Relaxed structures: InAl2As2Sb

One point defect at a time was put into InAl2As2Sb: Sb vacancy (next to 1 Al and 3 In); Sb vacancy (next to 4 In). The perfect cell has 48 atoms. Its lattice was held, and the atoms relaxed.

InAl2As2Sb (P3m1), relaxed in r2SCAN+rVV10:
{"group": "P3m1", "cell": {"a": 4.184, "c": 20.892}, "sites": [["Al", "1a", 0, 0, 0.1829], ["Al", "1a", 0, 0, 0.4905], ["Al", "1c", "2/3", "1/3", 0.3367], ["Al", "1c", "2/3", "1/3", 0.6437], ["As", "1a", 0, 0, 0.301], ["As", "1a", 0, 0, 0.609], ["As", "1c", "2/3", "1/3", 0.1475], ["As", "1c", "2/3", "1/3", 0.4549], ["In", "1a", 0, 0, 0.8301], ["In", "1c", "2/3", "1/3", 0.0219], ["Sb", "1a", 0, 0, 0.9628], ["Sb", "1c", "2/3", "1/3", 0.7709]]}

InAl2As2Sb (P3m1), relaxed in HSEsol:
{"group": "P3m1", "cell": {"a": 4.173, "c": 20.742}, "sites": [["Al", "1b", "1/3", "2/3", 0.3547], ["Al", "1b", "1/3", "2/3", 0.6636], ["Al", "1c", "2/3", "1/3", 0.5088], ["Al", "1c", "2/3", "1/3", 0.8185], ["As", "1b", "1/3", "2/3", 0.5449], ["As", "1b", "1/3", "2/3", 0.8536], ["As", "1c", "2/3", "1/3", 0.3901], ["As", "1c", "2/3", "1/3", 0.6997], ["In", "1b", "1/3", "2/3", 0.9795], ["In", "1c", "2/3", "1/3", 0.1699], ["Sb", "1b", "1/3", "2/3", 0.2277], ["Sb", "1c", "2/3", "1/3", 0.037]]}

A neutral Sb vacancy (next to 1 Al and 3 In) in InAl2As2Sb (P3m1), 48-atom cell, spin-polarized, relaxed in r2SCAN:
{"group": "P3m1", "cell": {"a": 8.4, "c": 20.945}, "sites": [["Al", "1a", 0, 0, 0.3379], ["Al", "1a", 0, 0, 0.6169], ["Al", "1c", "2/3", "1/3", 0.1826], ["Al", "1c", "2/3", "1/3", 0.4937], ["Al", "3d", 0.1668, 0.3336, 0.1828], ["Al", "3d", 0.1686, 0.3371, 0.4931], ["Al", "3d", 0.5001, 0.0001, 0.3379], ["Al", "3d", 0.5038, 0.0076, 0.6529], ["As", "1a", 0, 0, 0.1488], ["As", "1a", 0, 0, 0.4581], ["As", "1c", "2/3", "1/3", 0.3017], ["As", "1c", "2/3", "1/3", 0.6116], ["As", "3d", 0.1668, 0.3336, 0.3019], ["As", "3d", 0.1696, 0.3392, 0.6122], ["As", "3d", 0.5002, 0.0004, 0.147], ["As", "3d", 0.5004, 0.0008, 0.4565], ["In", "1a", 0, 0, 0.0229], ["In", "1c", "2/3", "1/3", 0.8189], ["In", "3d", 0.1241, 0.2482, 0.8212], ["In", "3d", 0.5002, 0.0004, 0.0199], ["Sb", "1c", "2/3", "1/3", 0.957], ["Sb", "3d", 0.0248, 0.5124, 0.7787], ["Sb", "3d", 0.1655, 0.331, 0.9584]]}

A neutral Sb vacancy (next to 1 Al and 3 In) in InAl2As2Sb (P3m1), 48-atom cell, spin-polarized, relaxed in PBEsol:
{"group": "P3m1", "cell": {"a": 8.38, "c": 20.883}, "sites": [["Al", "1a", 0, 0, 0.3392], ["Al", "1a", 0, 0, 0.6083], ["Al", "1c", "2/3", "1/3", 0.1828], ["Al", "1c", "2/3", "1/3", 0.4944], ["Al", "3d", 0.1668, 0.3335, 0.1834], ["Al", "3d", 0.1699, 0.3399, 0.4937], ["Al", "3d", 0.5001, 0.0002, 0.3381], ["Al", "3d", 0.503, 0.006, 0.653], ["As", "1a", 0, 0, 0.1492], ["As", "1a", 0, 0, 0.4608], ["As", "1c", "2/3", "1/3", 0.3018], ["As", "1c", "2/3", "1/3", 0.6127], ["As", "3d", 0.1668, 0.3335, 0.3026], ["As", "3d", 0.1705, 0.341, 0.6128], ["As", "3d", 0.5, 0.0001, 0.1472], ["As", "3d", 0.5008, 0.0016, 0.4567], ["In", "1a", 0, 0, 0.0235], ["In", "1c", "2/3", "1/3", 0.8161], ["In", "3d", 0.0001, 0.5001, 0.0203], ["In", "3d", 0.121, 0.242, 0.8195], ["Sb", "1c", "2/3", "1/3", 0.955], ["Sb", "3d", 0.0305, 0.5153, 0.7798], ["Sb", "3d", 0.1648, 0.3297, 0.9572]]}

A neutral Sb vacancy (next to 1 Al and 3 In) in InAl2As2Sb (P3m1), 48-atom cell, spin-polarized, relaxed in r2SCAN+rVV10:
{"group": "P3m1", "cell": {"a": 8.368, "c": 20.892}, "sites": [["Al", "1a", 0, 0, 0.3377], ["Al", "1a", 0, 0, 0.6196], ["Al", "1c", "2/3", "1/3", 0.1823], ["Al", "1c", "2/3", "1/3", 0.4939], ["Al", "3d", 0.1669, 0.3337, 0.1825], ["Al", "3d", 0.1682, 0.3364, 0.4933], ["Al", "3d", 0.5, 0.0001, 0.3379], ["Al", "3d", 0.5038, 0.0076, 0.6534], ["As", "1a", 0, 0, 0.1485], ["As", "1a", 0, 0, 0.4578], ["As", "1c", "2/3", "1/3", 0.3015], ["As", "1c", "2/3", "1/3", 0.6119], ["As", "3d", 0.1668, 0.3337, 0.3017], ["As", "3d", 0.1696, 0.3392, 0.6128], ["As", "3d", 0.5002, 0.0003, 0.1466], ["As", "3d", 0.5004, 0.0007, 0.4566], ["In", "1a", 0, 0, 0.0226], ["In", "1c", "2/3", "1/3", 0.819], ["In", "3d", 0.1236, 0.2472, 0.8208], ["In", "3d", 0.5001, 0.0002, 0.0195], ["Sb", "1c", "2/3", "1/3", 0.9567], ["Sb", "3d", 0.0254, 0.5127, 0.7791], ["Sb", "3d", 0.1654, 0.3309, 0.9577]]}

A neutral Sb vacancy (next to 4 In) in InAl2As2Sb (P3m1), 48-atom cell, spin-polarized, relaxed in r2SCAN:
{"group": "P3m1", "cell": {"a": 8.4, "c": 20.945}, "sites": [["Al", "1a", 0, 0, 0.1847], ["Al", "1a", 0, 0, 0.4885], ["Al", "1b", "1/3", "2/3", 0.3357], ["Al", "1b", "1/3", "2/3", 0.6447], ["Al", "3d", 0.0018, 0.5009, 0.1794], ["Al", "3d", 0.3315, 0.1657, 0.6444], ["Al", "3d", 0.3349, 0.1675, 0.3354], ["Al", "3d", 0.5001, 0.0002, 0.4906], ["As", "1a", 0, 0, 0.3022], ["As", "1a", 0, 0, 0.6066], ["As", "1b", "1/3", "2/3", 0.1413], ["As", "1b", "1/3", "2/3", 0.4544], ["As", "3d", 0.0011, 0.5006, 0.2985], ["As", "3d", 0.3308, 0.1654, 0.1462], ["As", "3d", 0.3348, 0.1674, 0.4539], ["As", "3d", 0.5001, 0.0001, 0.6096], ["In", "1a", 0, 0, 0.8761], ["In", "1b", "1/3", "2/3", 0.0127], ["In", "3d", 0.272, 0.136, 0.019], ["In", "3d", 0.5074, 0.0149, 0.8287], ["Sb", "1b", "1/3", "2/3", 0.773], ["Sb", "3d", 0.2908, 0.1454, 0.7725], ["Sb", "3d", 0.509, 0.0181, 0.9635]]}

A neutral Sb vacancy (next to 4 In) in InAl2As2Sb (P3m1), 48-atom cell, spin-polarized, relaxed in PBEsol:
{"group": "P3m1", "cell": {"a": 8.38, "c": 20.883}, "sites": [["Al", "1a", 0, 0, 0.1847], ["Al", "1a", 0, 0, 0.4866], ["Al", "1b", "1/3", "2/3", 0.3351], ["Al", "1b", "1/3", "2/3", 0.6452], ["Al", "3d", 0.0002, 0.5001, 0.1781], ["Al", "3d", 0.3296, 0.1648, 0.6444], ["Al", "3d", 0.3357, 0.1678, 0.3345], ["Al", "3d", 0.5001, 0.0001, 0.4906], ["As", "1a", 0, 0, 0.3027], ["As", "1a", 0, 0, 0.605], ["As", "1b", "1/3", "2/3", 0.1403], ["As", "1b", "1/3", "2/3", 0.4543], ["As", "3d", 0.0014, 0.5007, 0.2976], ["As", "3d", 0.33, 0.165, 0.1451], ["As", "3d", 0.3358, 0.1679, 0.4536], ["As", "3d", 0.5002, 0.0004, 0.6101], ["In", "1a", 0, 0, 0.8935], ["In", "1b", "1/3", "2/3", 0.0123], ["In", "3d", 0.2502, 0.1251, 0.0186], ["In", "3d", 0.5103, 0.0205, 0.828], ["Sb", "1b", "1/3", "2/3", 0.7743], ["Sb", "3d", 0.2727, 0.1364, 0.7727], ["Sb", "3d", 0.5166, 0.0332, 0.9638]]}

A neutral Sb vacancy (next to 4 In) in InAl2As2Sb (P3m1), 48-atom cell, spin-polarized, relaxed in r2SCAN+rVV10:
{"group": "P3m1", "cell": {"a": 8.368, "c": 20.892}, "sites": [["Al", "1a", 0, 0, 0.1845], ["Al", "1a", 0, 0, 0.4882], ["Al", "1b", "1/3", "2/3", 0.3355], ["Al", "1b", "1/3", "2/3", 0.6449], ["Al", "3d", 0.002, 0.501, 0.1788], ["Al", "3d", 0.331, 0.1655, 0.6447], ["Al", "3d", 0.3352, 0.1676, 0.3351], ["Al", "3d", 0.5001, 0.0002, 0.4907], ["As", "1a", 0, 0, 0.3022], ["As", "1a", 0, 0, 0.6064], ["As", "1b", "1/3", "2/3", 0.1404], ["As", "1b", "1/3", "2/3", 0.4544], ["As", "3d", 0.0012, 0.5006, 0.2981], ["As", "3d", 0.3307, 0.1653, 0.1458], ["As", "3d", 0.335, 0.1675, 0.4538], ["As", "3d", 0.5001, 0.0003, 0.6099], ["In", "1a", 0, 0, 0.8795], ["In", "1b", "1/3", "2/3", 0.0117], ["In", "3d", 0.2681, 0.134, 0.0188], ["In", "3d", 0.5079, 0.0159, 0.8292], ["Sb", "1b", "1/3", "2/3", 0.7734], ["Sb", "3d", 0.2868, 0.1434, 0.7728], ["Sb", "3d", 0.5101, 0.0202, 0.9636]]}
